Relaxed structures: Zn5S4Te

In Zn5S4Te, one S atom in 12 (site 2 of 4) was replaced by P or Se. All runs used one cell of 30 atoms, in which the atoms and the lattice relaxed.

Zn5S4Te (Cm), relaxed in PBEsol (VASP):
{"group": "Cm", "cell": {"a": 6.738, "b": 3.89, "c": 16.074, "beta": 98.04}, "sites": [["S", "2a", 0.0511, 0.5, 0.654], ["S", "2a", 0.1541, 0, 0.4627], ["S", "2a", 0.345, 0, 0.0364], ["S", "2a", 0.4487, 0.5, 0.8453], ["Te", "2a", 0.2516, 0.5, 0.2531], ["Zn", "2a", 0.1004, 0.5, 0.8001], ["Zn", "2a", 0.2027, 0, 0.6089], ["Zn", "2a", 0.3057, 0.5, 0.4174], ["Zn", "2a", 0.3942, 0, 0.1806], ["Zn", "2a", 0.4965, 0.5, 0.9915]]}

P substituting for S (site 2 of 4) in Zn5S4Te (Cm), 1 in 12, spin-polarized, relaxed in PBEsol (VASP):
30
Lattice="-5.7964 -3.3466 0.0001 5.7965 -3.3468 -0.0001 1.9318 1.1153 16.1113" pbc="T T T"
S -0.004 -4.464 0.571
S 3.867 -4.454 0.581
S 1.94 -1.118 0.581
Zn -0.004 -4.465 2.829
Zn 3.863 -4.46 2.843
Zn 1.933 -1.118 2.843
Te 1.926 -5.576 4.106
Te -0.001 -2.237 4.106
Te 3.868 -2.229 4.112
Zn 1.919 -5.571 6.821
Zn -0.001 -2.246 6.821
Zn 3.877 -2.224 6.826
S -1.948 -3.337 7.462
S 1.947 -3.338 7.461
S 0 -0.019 7.462
Zn -1.895 -3.367 9.879
Zn 1.894 -3.369 9.877
Zn 5.797 -3.305 9.879
P 0 -4.463 10.531
S 3.864 -4.462 10.526
S 1.933 -1.116 10.526
Zn -0.001 -4.463 12.806
Zn -1.934 -1.116 12.85
Zn 1.931 -1.117 12.85
S -3.857 -2.237 13.625
S -0.001 -2.221 13.625
S 3.856 -2.236 13.626
Zn -3.854 -2.237 15.909
Zn 0 -2.219 15.909
Zn 3.861 -2.233 15.909

Se substituting for S (site 2 of 4) in Zn5S4Te (Cm), 1 in 12, relaxed in PBEsol (VASP):
30
Lattice="-5.8559 -3.3809 -0.0004 5.8558 -3.3807 0.0002 1.9527 1.1274 15.9657" pbc="T T T"
S -0.003 -4.509 0.585
S 3.906 -4.501 0.592
S 1.959 -1.128 0.592
Zn -0.004 -4.51 2.88
Zn 3.901 -4.507 2.89
Zn 1.951 -1.13 2.89
Te 1.946 -5.634 4.029
Te -0.002 -2.259 4.029
Te 3.905 -2.253 4.033
Zn 1.948 -5.631 6.645
Zn 0.002 -2.259 6.645
Zn 3.911 -2.25 6.648
S -1.96 -3.374 7.36
S 1.963 -3.374 7.36
S 0.002 -0.011 7.36
Zn -2.019 -3.34 9.685
Zn 2.023 -3.34 9.685
Zn 0.002 -0.078 9.685
Se 0.002 -4.507 10.435
S -1.95 -1.126 10.449
S 1.954 -1.126 10.449
Zn -1.955 -1.128 12.785
Zn 1.95 -1.129 12.785
Zn -0.002 -4.509 12.859
S -3.895 -2.261 13.519
S 3.893 -2.26 13.52
S -0.002 -2.243 13.519
Zn -3.893 -2.258 15.847
Zn 3.901 -2.255 15.848
Zn 0.002 -2.243 15.847
